Relaxed structures: HfSeH2

One point defect at a time was put into HfSeH2: H vacancy (site 1 of 2); H vacancy (site 2 of 2); Hf vacancy. The perfect cell has 32 atoms. Its lattice was held, and the atoms relaxed.

A neutral H vacancy (site 1 of 2) in HfSeH2 (R3m), 32-atom cell, spin-polarized, relaxed in r2SCAN:
{"group": "R3m", "cell": {"a": 6.949, "c": 27.459}, "sites": [["H", "3a", 0, 0, 0.3061], ["H", "3a", 0, 0, 0.6562], ["H", "3a", 0, 0, 0.8068], ["H", "9b", 0, 0.5, 0.6569], ["H", "9b", 0.0004, 0.5002, 0.3059], ["H", "9b", 0.0062, 0.5031, 0.1537], ["H", "9b", 0.049, 0.5245, 0.8057], ["Hf", "3a", 0, 0, 0.0002], ["Hf", "3a", 0, 0, 0.5004], ["Hf", "9b", 0.0016, 0.5008, 0.5002], ["Hf", "9b", 0.1669, 0.3338, 0.3333], ["Se", "3a", 0, 0, 0.3994], ["Se", "3a", 0, 0, 0.8991], ["Se", "9b", 0.0013, 0.5006, 0.3986], ["Se", "9b", 0.1667, 0.3334, 0.2318]]}

A neutral H vacancy (site 1 of 2) in HfSeH2 (R3m), 32-atom cell, spin-polarized, relaxed in PBEsol (doubtful):
{"group": "R3m", "cell": {"a": 6.882, "c": 27.184}, "sites": [["H", "3a", 0, 0, 0.3053], ["H", "3a", 0, 0, 0.6536], ["H", "3a", 0, 0, 0.8071], ["H", "9b", 0.0004, 0.5002, 0.3052], ["H", "9b", 0.0042, 0.5021, 0.1533], ["H", "9b", 0.0395, 0.5197, 0.8057], ["H", "9b", 0.1667, 0.3334, 0.9877], ["Hf", "3a", 0, 0, 0.0006], ["Hf", "3a", 0, 0, 0.5011], ["Hf", "9b", 0.0001, 0.5001, 0.501], ["Hf", "9b", 0.1668, 0.3337, 0.3339], ["Se", "3a", 0, 0, 0.4001], ["Se", "3a", 0, 0, 0.9002], ["Se", "9b", 0.0007, 0.5004, 0.3996], ["Se", "9b", 0.1669, 0.3339, 0.2331]]}

A neutral H vacancy (site 2 of 2) in HfSeH2 (R3m), 32-atom cell, spin-polarized, relaxed in r2SCAN:
{"group": "R3m", "cell": {"a": 6.949, "c": 27.459}, "sites": [["H", "3a", 0, 0, 0.1567], ["H", "3a", 0, 0, 0.6574], ["H", "3a", 0, 0, 0.8061], ["H", "9b", 0.0001, 0.5, 0.1569], ["H", "9b", 0.0024, 0.5012, 0.306], ["H", "9b", 0.1671, 0.3343, 0.1394], ["H", "9b", 0.1734, 0.3469, 0.9857], ["Hf", "3a", 0, 0, 0.5002], ["Hf", "3a", 0, 0, 0.9997], ["Hf", "9b", 0.1667, 0.3335, 0.8336], ["Hf", "9b", 0.1697, 0.3395, 0.3337], ["Se", "3a", 0, 0, 0.3968], ["Se", "3a", 0, 0, 0.8989], ["Se", "9b", 0.0019, 0.501, 0.8992], ["Se", "9b", 0.1678, 0.3355, 0.7323]]}

A neutral H vacancy (site 2 of 2) in HfSeH2 (R3m), 32-atom cell, spin-polarized, relaxed in PBEsol (doubtful):
{"group": "R3m", "cell": {"a": 6.882, "c": 27.184}, "sites": [["H", "3a", 0, 0, 0.1546], ["H", "3a", 0, 0, 0.6569], ["H", "3a", 0, 0, 0.8056], ["H", "9b", 0.0001, 0.5001, 0.1545], ["H", "9b", 0.002, 0.501, 0.3059], ["H", "9b", 0.167, 0.334, 0.1387], ["H", "9b", 0.1733, 0.3465, 0.985], ["Hf", "3a", 0, 0, 0.0007], ["Hf", "3a", 0, 0, 0.5009], ["Hf", "9b", 0.1668, 0.3336, 0.8342], ["Hf", "9b", 0.1688, 0.3376, 0.3345], ["Se", "3a", 0, 0, 0.3984], ["Se", "3a", 0, 0, 0.8999], ["Se", "9b", 0.0023, 0.5012, 0.9002], ["Se", "9b", 0.1675, 0.335, 0.7335]]}

A neutral Hf vacancy in HfSeH2 (R3m), 32-atom cell, spin-polarized, relaxed in r2SCAN:
31
Lattice="3.4747 -6.0184 0 -3.4747 -6.0184 0 0 4.0123 -9.1531" pbc="T T T"
H -1.809 -1.041 -8.877
H 1.628 -1.027 -8.846
H -0.078 1.929 -8.846
H -0.026 -5.235 -8.469
H -1.074 -3.418 -8.469
H 1.755 -2.995 -8.448
H -0.064 -0.034 -8.417
H 1.211 -3.31 -7.971
Se -0.067 -8.06 -6.413
Se -1.814 -5.056 -6.41
Se 1.68 -5.09 -6.391
Se -0.096 -2.013 -6.391
Hf 1.627 -7.081 -4.585
Hf -0.08 -4.055 -4.637
Hf 3.403 -4.031 -4.607
Hf 1.682 -1.051 -4.607
H -0.079 -6.057 -4.282
H -1.813 -3.053 -4.282
H 1.656 -3.053 -4.298
H -0.08 -0.042 -4.297
H -1.788 -5.041 -3.863
H -0.088 -8.072 -3.825
H 1.64 -5.054 -3.85
H -0.085 -2.066 -3.85
Se -0.053 -4.039 -1.885
Se -0.054 -10.092 -1.84
Se 1.584 -7.106 -1.798
Se -1.821 -7.032 -1.84
Hf -0.104 -5.905 -0.018
Hf -1.694 -3.15 -0.018
Hf 1.636 -3.064 -0.035

A neutral Hf vacancy in HfSeH2 (R3m), 32-atom cell, spin-polarized, relaxed in PBEsol:
31
Lattice="3.4409 -5.9599 0 -3.4409 -5.9599 0 0 3.9732 -9.0613" pbc="T T T"
H -1.806 -1.039 -8.781
H 1.649 -1.042 -8.748
H -0.081 1.954 -8.748
H 1.743 -2.963 -8.386
H -0.036 -5.218 -8.338
H -1.099 -3.377 -8.338
H -0.053 -0.027 -8.318
H 1.145 -3.308 -7.91
Se -0.068 -7.982 -6.376
Se -1.796 -5.006 -6.367
Se 1.666 -5.036 -6.35
Se -0.09 -1.994 -6.35
Hf 1.614 -7.011 -4.552
Hf -0.076 -4.014 -4.602
Hf 3.371 -3.991 -4.568
Hf 1.667 -1.039 -4.568
H -0.076 -5.995 -4.206
H -1.792 -3.023 -4.206
H 1.642 -3.022 -4.223
H -0.079 -0.042 -4.242
H -0.086 -7.992 -3.763
H -1.775 -4.994 -3.811
H 1.629 -5.002 -3.804
H -0.08 -2.043 -3.804
Se -0.054 -4.001 -1.887
Se -0.057 -10.01 -1.832
Se -1.819 -6.959 -1.832
Se 1.623 -7.006 -1.807
Hf -0.091 -5.867 -0.034
Hf -1.689 -3.1 -0.034
Hf 1.618 -3.035 -0.048
